Relaxed structures: TaW3S5Te3

In TaW3S5Te3, one S atom in 10 (site 2 of 5) was replaced by P, Se or Br. All runs used one cell of 24 atoms, in which the atoms and the lattice relaxed.

P substituting for S (site 2 of 5) in TaW3S5Te3 (Pm), 1 in 10, relaxed in r2SCAN+rVV10:
24
Lattice="0 6.6789 0 -5.7485 -3.3395 -0.1049 0.2474 3.3395 13.3054" pbc="T T T"
Te -4.457 1.67 1.33
Te -4.496 -1.67 1.428
S -1.544 -0.028 1.942
S -1.544 3.368 1.942
Ta -3.501 0.074 3.422
Ta -3.501 3.266 3.422
W -0.699 1.67 3.457
W -0.612 5.009 3.451
P -4.498 5.009 4.773
S -4.52 1.67 4.916
S -1.582 3.371 4.973
S -1.582 6.647 4.973
Te -3.878 -0.006 7.911
Te -3.878 3.346 7.911
S -1.001 1.67 8.449
S -1.002 5.009 8.446
W -4.871 1.67 9.825
W -4.869 5.009 9.83
W -1.987 3.341 9.879
W -1.987 6.678 9.879
S -3.928 3.338 11.281
S -3.928 6.681 11.281
Te -1.071 5.009 11.843
Te -1.077 8.349 11.842

P substituting for S (site 2 of 5) in TaW3S5Te3 (Pm), 1 in 10, relaxed in rVV10:
24
Lattice="0 6.7758 0 -5.8267 -3.3879 -0.1116 0.2655 3.3879 13.3438" pbc="T T T"
Te -4.512 1.694 1.302
Te -4.544 -1.694 1.388
S -1.559 -0.026 1.926
S -1.559 3.414 1.926
Ta -3.537 0.067 3.426
Ta -3.537 3.321 3.426
W -0.701 1.694 3.464
W -0.631 5.082 3.456
P -4.554 5.082 4.789
S -4.581 1.694 4.924
S -1.6 3.415 5.006
S -1.6 6.749 5.006
Te -3.919 -0.006 7.903
Te -3.919 3.394 7.903
S -1.004 1.694 8.462
S -1.005 5.082 8.459
W -4.929 1.694 9.854
W -2.003 3.389 9.911
W -4.926 5.082 9.858
W -2.003 6.774 9.911
S -3.973 3.386 11.328
S -3.973 6.777 11.328
Te -1.078 5.082 11.917
Te -1.084 8.47 11.915

Se substituting for S (site 2 of 5) in TaW3S5Te3 (Pm), 1 in 10, relaxed in r2SCAN+rVV10:
24
Lattice="0 6.682 0 -5.7544 -3.341 -0.1648 0.3854 3.341 13.4069" pbc="T T T"
Te -4.486 1.67 1.296
Te -4.524 -1.67 1.405
S -1.592 -0.021 1.892
S -1.592 3.362 1.892
Ta -3.544 0.07 3.356
W -0.793 1.67 3.418
Ta -3.544 3.271 3.356
W -0.672 5.011 3.415
S -4.6 1.67 4.833
S -1.66 3.37 4.929
Se -4.608 5.011 4.92
S -1.66 6.653 4.929
Te -3.662 0.004 7.979
Te -3.662 3.337 7.979
S -0.792 1.67 8.54
S -0.791 5.011 8.539
W -4.681 1.67 9.881
W -4.679 5.011 9.877
W -1.792 3.343 9.961
W -1.792 6.68 9.961
S -3.751 3.341 11.343
S -3.751 6.682 11.343
Te -0.899 5.011 11.934
Te -0.899 8.352 11.929

Se substituting for S (site 2 of 5) in TaW3S5Te3 (Pm), 1 in 10, relaxed in rVV10:
24
Lattice="0 6.7636 0 -5.8356 -3.3818 -0.1804 0.4261 3.3818 13.4444" pbc="T T T"
Te -4.543 1.691 1.26
Te -4.575 -1.691 1.354
S -1.605 -0.019 1.876
S -1.605 3.4 1.876
Ta -3.574 0.061 3.361
W -0.793 1.691 3.426
Ta -3.574 3.321 3.361
W -0.687 5.073 3.423
S -4.66 1.691 4.843
S -1.68 3.406 4.965
Se -4.67 5.073 4.952
S -1.68 6.739 4.965
Te -3.682 0.004 7.959
Te -3.682 3.378 7.959
S -0.774 1.691 8.543
S -0.772 5.073 8.541
W -4.723 1.691 9.896
W -4.72 5.073 9.892
W -1.79 3.384 9.983
W -1.79 6.761 9.983
S -3.779 3.382 11.379
S -3.779 6.763 11.379
Te -0.888 5.073 12.001
Te -0.89 8.455 11.994

Br substituting for S (site 2 of 5) in TaW3S5Te3 (Pm), 1 in 10, relaxed in r2SCAN+rVV10:
24
Lattice="0 6.6747 0 -5.7488 -3.3374 -0.1742 0.4056 3.3374 13.5112" pbc="T T T"
Te -4.514 1.669 1.318
Te -4.521 -1.669 1.411
S -1.607 0.004 1.858
S -1.607 3.333 1.858
Ta -3.516 0.055 3.33
Ta -3.516 3.283 3.33
W -0.815 1.669 3.409
W -0.745 5.006 3.398
S -4.631 1.669 4.788
S -1.678 3.35 4.938
S -1.678 6.662 4.938
Br -4.635 5.006 4.991
Te -3.615 0.006 8.078
Te -3.615 3.331 8.078
S -0.748 1.669 8.642
S -0.75 5.006 8.638
W -4.64 1.669 9.977
W -4.635 5.006 9.977
W -1.751 3.339 10.064
W -1.751 6.673 10.064
S -3.711 3.336 11.444
S -3.711 6.676 11.444
Te -0.863 5.006 12.036
Te -0.863 8.343 12.032

Br substituting for S (site 2 of 5) in TaW3S5Te3 (Pm), 1 in 10, relaxed in rVV10:
24
Lattice="0 6.7701 0 -5.8261 -3.3851 -0.1917 0.4514 3.3851 13.5328" pbc="T T T"
Te -4.571 1.693 1.276
Te -4.578 -1.693 1.374
S -1.629 0.003 1.841
S -1.629 3.382 1.841
Ta -3.566 0.059 3.331
Ta -3.566 3.326 3.331
W -0.833 1.693 3.415
W -0.759 5.078 3.405
S -4.7 1.693 4.807
S -1.708 3.399 4.966
Br -4.708 5.078 5.02
S -1.708 6.757 4.966
Te -3.614 0.008 8.043
Te -3.614 3.377 8.043
S -0.71 1.693 8.63
S -0.712 5.078 8.625
W -4.661 1.693 9.976
W -4.655 5.078 9.975
W -1.73 3.387 10.069
W -1.73 6.768 10.069
S -3.721 3.384 11.463
S -3.721 6.771 11.463
Te -0.837 5.078 12.085
Te -0.838 8.463 12.079
